Relaxed structures: AgCu5Sn2

Biaxial strain was applied to AgCu5Sn2 in the (001) plane. Positive strain is tensile. Indices refer to the conventional cell of the ordered crystal (Pm). The atoms and the rest of the lattice relaxed, so that the only stress is the imposed one.

AgCu5Sn2 (Pm), -0.5% biaxial strain in the (001) plane, relaxed in LDA (VASP):
{"group": "Pm", "cell": {"a": 4.804, "b": 4.261, "c": 5.517, "beta": 91.05}, "sites": [["Ag", "1b", 0.1573, 0.5, 0.7521], ["Cu", "1a", 0.3036, 0, 0.4988], ["Cu", "1a", 0.8218, 0, 0.7492], ["Cu", "1a", 0.8587, 0, 0.2421], ["Cu", "1b", 0.1497, 0.5, 0.254], ["Cu", "1b", 0.6973, 0.5, 0.0012], ["Sn", "1a", 0.354, 0, 0.0171], ["Sn", "1b", 0.6577, 0.5, 0.4855]]}

AgCu5Sn2 (Pm), +0.5% biaxial strain in the (001) plane, relaxed in LDA (VASP):
{"group": "Pm", "cell": {"a": 4.853, "b": 4.303, "c": 5.444, "beta": 91.12}, "sites": [["Ag", "1b", 0.1557, 0.5, 0.7526], ["Cu", "1a", 0.3018, 0, 0.5005], ["Cu", "1a", 0.8246, 0, 0.7483], ["Cu", "1a", 0.86, 0, 0.2424], ["Cu", "1b", 0.1486, 0.5, 0.2537], ["Cu", "1b", 0.6974, 0.5, 0.0001], ["Sn", "1a", 0.3566, 0, 0.0162], ["Sn", "1b", 0.6554, 0.5, 0.4861]]}

AgCu5Sn2 (Pm), +1% biaxial strain in the (001) plane, relaxed in LDA (VASP):
{"group": "Pm", "cell": {"a": 4.877, "b": 4.325, "c": 5.407, "beta": 91.16}, "sites": [["Ag", "1b", 0.1552, 0.5, 0.7529], ["Cu", "1a", 0.3006, 0, 0.5013], ["Cu", "1a", 0.8259, 0, 0.7479], ["Cu", "1a", 0.8605, 0, 0.2424], ["Cu", "1b", 0.1481, 0.5, 0.2538], ["Cu", "1b", 0.6976, 0.5, 0.9993], ["Sn", "1a", 0.3578, 0, 0.0159], ["Sn", "1b", 0.6544, 0.5, 0.4864]]}

AgCu5Sn2 (Pm), +1% biaxial strain in the (001) plane, other dimensions held, relaxed in LDA (VASP):
{"group": "Pm", "cell": {"a": 4.877, "b": 4.325, "c": 5.479, "beta": 91.1}, "sites": [["Ag", "1b", 0.1557, 0.5, 0.7528], ["Cu", "1a", 0.2989, 0, 0.5001], ["Cu", "1a", 0.8249, 0, 0.7484], ["Cu", "1a", 0.8605, 0, 0.2412], ["Cu", "1b", 0.1483, 0.5, 0.2543], ["Cu", "1b", 0.6991, 0.5, 0.0006], ["Sn", "1a", 0.3573, 0, 0.0163], ["Sn", "1b", 0.6553, 0.5, 0.4863]]}
